MgLa3Ce3Sn (P-4m2)

MgLa3Ce3Sn was modelled from MgLa6Sn (P4/mmm) by replacing 50% of the La by Ce in an ordered pattern.

PBEsol: plane-wave DFT (VASP), gave the structure
HSE06: hybrid DFT (VASP), at the PBEsol geometry
PET-OMat-S: machine-learned potential, relaxed for itself
MS0: meta-GGA DFT (VASP), relaxed for itself

Computing times, on virtual CPUs of a shared Intel Xeon server
Method | k-points | One run
PBEsol (VASP) | 8×8×4 | 6.8 min on 16 CPUs
MS0 (VASP) | 8×8×4 | 9.3 min on 16 CPUs
HSE06 (VASP) | 6×6×4 | 1.8 h on 16 CPUs
PET-OMat-S | n/a | under 1 s on 1 CPU
One run is the wall time to compute the 8-atom cell from scratch, at fixed geometry with those k-points, plus any analysis of its bands, orbitals and charges, which differs between methods. HSE06 (VASP) takes its exact exchange from every second k-point along each axis.

A machine-learned potential finds that this structure, once disturbed, distorts and gains at least 13 meV per atom. HSE06 tends to make a metal's bands too wide and its moments too large, so a GGA is often nearer to measurement. MS0 is the first meta-GGA “made simple”. The density of states is a broadened average over interpolated bands, and can be 20% or more from the value at the Fermi level itself. The spins were started parallel, and another order may lie lower.

The crystal is tetragonal, P-4m2 (No. 115), with a = 4.865 Å, c = 9.587 Å. Its sites are Mg 1b (1/2, 1/2, 0); Sn 1c (1/2, 1/2, 1/2); Ce 1a (0, 0, 0), 2g (0, 1/2, 0.246); La 1d (0, 0, 1/2), 2g (1/2, 0, 0.246).

Property | Method and value
Formation energy (eV/atom) | PBEsol gives −0.131, PET-OMat-S gives −0.147
Spin moment per atom (μB) | PBEsol gives 0.30, HSE06 gives 0.44, MS0 gives 0.64
Volume per atom (Å³) | PBEsol gives 28.36, PET-OMat-S gives 30.50
Bulk modulus (GPa) | PET-OMat-S gives 33
Density of states within 0.4 eV of E_F (states/eV per atom) | HSE06 gives 0.81

It has no band gap in PBEsol. It has none in HSE06 either. LDA in the program GPAW has no result, as it didn't converge within the allowed steps. OFR2 in the program VASP has no result, as it failed a test of convergence.

At 0 K, PET-OMat-S finds it unstable, with imaginary vibration in a supercell of 32 atoms (down to 29i cm⁻¹).